Crystal record: PtAu3Sn4 (P2/m)

This crystal was modelled from PtCu3Sn4 (P2/m; itself made from SnCu by substitution) by replacing Cu by Au.

PBEsol: plane-wave DFT (GPAW), gave the structure
PET-OMAD-S: machine-learned potential, relaxed for itself

Computing times, on virtual CPUs of a shared server
Method | k-points | One run
PBEsol (GPAW) | 7×9×5 | 2.6 min on 6 CPUs
PET-OMAD-S | n/a | under 1 s on 1 CPU
One run is the wall time to compute the 8-atom cell from scratch, at fixed geometry with those k-points, plus any analysis of its bands, orbitals and charges, which differs between methods.

The density of states is a broadened average over interpolated bands, and can be 20% or more from the value at the Fermi level itself.

data_PtAu3Sn4
_symmetry_space_group_name_H-M 'P2/m'
_symmetry_Int_Tables_number 10
_cell_length_a 5.603
_cell_length_b 4.246
_cell_length_c 7.339
_cell_angle_alpha 90
_cell_angle_beta 90.33
_cell_angle_gamma 90
loop_
_atom_site_label
_atom_site_fract_x
_atom_site_fract_y
_atom_site_fract_z
Au1 0 0 0
Au2 0.5 0 0
Au3 0 0.5 0.5
Sn1 0.257 0.5 0.1725
Sn2 0.2662 0 0.659
Pt1 0.5 0.5 0.5

Property | PBEsol | PET-OMAD-S
Formation energy (eV/atom) | −0.308 | −0.295
Volume per atom (Å³) | 21.82 | 21.73
Bulk modulus (GPa) | n/a | 96
Density of states at E_F (states/eV per atom) | 0.34 | n/a

It has no band gap in PBEsol.

At 0 K, PET-OMAD-S finds no imaginary vibration in a supercell of 32 atoms.